Relaxed structures: TaAs

One point defect at a time was put into TaAs: As vacancy; Ta-on-As antisite. The perfect cell has 36 atoms. Its lattice was held, and the atoms relaxed.

A neutral Ta-on-As antisite in TaAs (I41md), 36-atom cell, relaxed in PBEsol (Quantum ESPRESSO):
{"group": "Imm2", "cell": {"a": 10.297, "b": 10.297, "c": 11.599}, "sites": [["As", "2a", 0, 0, 0.5834], ["As", "4c", 0.1626, 0.5, 0.0883], ["As", "4c", 0.1722, 0, 0.8343], ["As", "4d", 0, 0.1598, 0.3331], ["As", "4d", 0, 0.3242, 0.5776], ["As", "8e", 0.1596, 0.3399, 0.8266], ["As", "8e", 0.1628, 0.1699, 0.0841], ["Ta", "2a", 0, 0, 0.1633], ["Ta", "2b", 0, 0.5, 0.4014], ["Ta", "2b", 0, 0.5, 0.9162], ["Ta", "4c", 0.1619, 0.5, 0.6541], ["Ta", "4c", 0.1708, 0, 0.4163], ["Ta", "4d", 0, 0.1663, 0.9122], ["Ta", "4d", 0, 0.3388, 0.18], ["Ta", "8e", 0.1682, 0.1656, 0.6653], ["Ta", "8e", 0.1763, 0.3151, 0.4132]]}
